Monoclinic Y6P5As from first principles

The starting structure is a calculated one from the Alexandria database (agm006121371).

Method
Our DFT code relaxed the cell in r2SCAN, with our DFT code's soft PAW datasets, plane waves to 500 eV, Gaussian smearing of 0.1 eV. A copy was also relaxed with PBEsol (our DFT code) and the machine-learned potential PET-OMAD-S.

Computing times, on virtual CPUs of a shared AMD EPYC server
Method | k-points | One run
r2SCAN (our DFT code) | 6×6×5 | 1.7 min on 1 CPU
r2SCAN (VASP) | 6×6×5 | not given
PBEsol (our DFT code) | 6×6×5 | 68 s on 1 CPU
r2SCAN+SOC (our DFT code) | 6×6×5 | 76 s on 4 CPUs
HSE06 (our DFT code) | 6×6×5 | 62 s on 8 CPUs
HSEsol (our DFT code) | 6×6×5 | 61 s on 8 CPUs
PET-OMAD-S | n/a | under 1 s on 1 CPU
One run is the wall time to compute the 12-atom cell from scratch, at fixed geometry with those k-points, plus any analysis of its bands, orbitals and charges, which differs between methods.

The formation energy's elemental references include orthorhombic P. The density of states is a broadened average over interpolated bands, and can be 20% or more from the value at the Fermi level itself.

Structure
Monoclinic, C2/m (No. 12), with a = 6.990 Å, b = 12.106 Å, c = 6.990 Å, β = 109.5°
P 2d (0, 1/2, 1/2), 4g (0, 0.3333, 0), 4h (0, 0.1660, 1/2)
As 2a (0, 0, 0)
Y 4i (0.747, 0, 0.252), 8j (0.253, 0.1686, 0.252)

Properties
Property | Method and value
Formation energy (eV/atom) | r2SCAN gives −1.881, PBEsol gives −1.668, PET-OMAD-S gives −1.670
Volume per atom (Å³) | r2SCAN gives 23.24, PBEsol gives 22.27, PET-OMAD-S gives 22.29
Bulk modulus (GPa) | PBEsol gives 90, PET-OMAD-S gives 82
Density of states within 0.4 eV of E_F (states/eV per atom) | r2SCAN gives 0.09, PBEsol gives 0.13
Shear modulus (GPa) | PBEsol gives 60, PET-OMAD-S gives 54
Debye temperature from elasticity (K) | PBEsol gives 418, PET-OMAD-S gives 395
Highest phonon at Γ (cm⁻¹) | PBEsol gives 305, PET-OMAD-S gives 301

It has no band gap in r2SCAN, and the states at the Fermi level are mainly Y d and P p. It has none in HSE06 or HSEsol either.

Stability
At 0 K, PBEsol finds no imaginary vibration at the zone centre.